Trigonal LiIrSe2 from first principles

LiIrSe2 was derived from NaIrS2 (P-3m1) by replacing Na by Li, then replacing S by Se.

Structure relaxed by r2SCAN in our DFT code. Also run on that structure: the hybrid HSE06 (our DFT code) and RPA@r2SCAN (VASP). Relaxed separately: PBEsol (VASP).

Computing times, on virtual CPUs of a shared AMD EPYC server
Method | k-points | One run
r2SCAN (our DFT code) | 9×9×5 | 21 s on 1 CPU
PBEsol (VASP) | 9×9×5 | not given
TASK (VASP) | 9×9×5 | not given
r2SCAN+D3(BJ)-ATM (our DFT code) | 9×9×5 | 12 s on 1 CPU
TPSSh (VASP) | 5×5×3 | not given
HSE06 (our DFT code) | 5×5×3 | 26 s on 1 CPU
RPA@r2SCAN (VASP) | n/a | not given
One run is the wall time to compute the 4-atom cell from scratch, at fixed geometry with those k-points, plus any analysis of its bands, orbitals and charges, which differs between methods. The RPA's time for a cell covers about twenty starts of its program, on the primitive cell and several k-meshes, which count as one run.

Spin-orbit coupling is left out of the properties listed below, though the crystal holds Ir. The RPA's numerical error is about 5 meV per atom in a crystal with a clear gap and 15 in one without, or at times three times that, so it doesn't resolve smaller differences.

The crystal is trigonal (P-3m1). Its primitive cell in extended XYZ format, in Å:
4
Lattice="3.8039 0 0 -1.902 3.2943 0 0 0 5.7881" pbc="T T T"
Li 0 0 0
Se 0 2.196 1.656
Se 1.902 1.098 4.132
Ir 0 0 2.894

Property | Method and value
Band gap (eV) | r2SCAN gives 1.05, HSE06 gives 1.68, PBEsol gives 0.64
Formation energy (eV/atom) | r2SCAN gives −0.760, PBEsol gives −0.652, RPA@r2SCAN gives −0.740
Volume per atom (Å³) | r2SCAN gives 18.13, PBEsol gives 17.71
Mean static permittivity | r2SCAN gives 16.6
Bulk modulus (GPa) | PBEsol gives 67
Harmonic-mean electron mass (m_e) | r2SCAN gives 0.343, PBEsol gives 0.290
Harmonic-mean hole mass (m_e) | r2SCAN gives 0.72, PBEsol gives 0.57
Long-wavelength refractive index | r2SCAN gives 3.53

In r2SCAN the gap is indirect; the valence edge is mainly Se p and Ir d; the conduction edge is mainly Ir d and Se p.

At 0 K, r2SCAN finds no imaginary vibration at the zone centre.